Tetragonal Ta2MoCo6Al3 from first principles

This crystal was built from Ti2MoCo6Al3 (P4/mmm; itself made from TiCo2Al by substitution) by replacing Ti by Ta.

How was it computed?
The geometry is from PBEsol (VASP, 450 eV cutoff) under symmetry constraints. Single-point runs followed with r2SCAN (GPAW) and mBEEF (VASP). Values from the machine-learned potential MACE-MPA-0 follow a separate relaxation.

Computing times, on virtual CPUs of a shared Intel Xeon server
Method | k-points | One run
PBEsol (VASP) | 12×12×2 | not given
r2SCAN (GPAW) | 12×12×2 | 7.5 min on 8 CPUs
mBEEF (VASP) | 12×12×2 | not given
MACE-MPA-0 | n/a | under 1 s on 1 CPU
PBEsol+DMFT (w2dynamics) | 12×12×2 | not given
One run is the wall time to compute the 12-atom cell from scratch, at fixed geometry with those k-points, plus any analysis of its bands, orbitals and charges, which differs between methods. DMFT's k-points and times are for primitive cells, which can have fewer atoms, and one run covers its bands and all the iterations of its loop.

The properties listed below are for a state with no moment on Co. mBEEF is a meta-GGA that was fitted to molecules, solids and adsorption together. The density of states is a broadened average over interpolated bands, and can be 20% or more from the value at the Fermi level itself.

Where are the atoms?
Tetragonal, P4/mmm (No. 123), with a = 2.745 Å, c = 19.517 Å
Al 2g (0, 0, 0.3348), 1a (0, 0, 0)
Ta 2g (0, 0, 0.1676)
Co 2h (1/2, 1/2, 0.2594), 2h (1/2, 1/2, 0.0760), 2h (1/2, 1/2, 0.4117)
Mo 1b (0, 0, 1/2)

What does the calculation predict?
Property | Method and value
Formation energy (eV/atom) | PBEsol gives −0.378, MACE-MPA-0 gives −0.350
Volume per atom (Å³) | PBEsol gives 12.25, MACE-MPA-0 gives 12.76
Bulk modulus (GPa) | MACE-MPA-0 gives 217
Density of states within 0.4 eV of E_F (states/eV per atom) | PBEsol gives 0.68, r2SCAN gives 0.59, mBEEF gives 0.57

It has no band gap in PBEsol. The force field EAM disagrees on the bulk modulus, giving 131 GPa. Dynamical mean-field theory (PBEsol+DMFT in w2dynamics; U = 7.3 eV and J = 0.88 eV on Co d; U = 3.2 eV and J = 0.53 eV on Mo d) describes the paramagnet at 600 K. Such results depend on U and J. The paramagnet is a Fermi liquid. It has a mass enhancement of 1.3 and no large unscreened d moment.

What is known of its stability?
At 0 K, MACE-MPA-0 finds no imaginary vibration in a supercell of 48 atoms.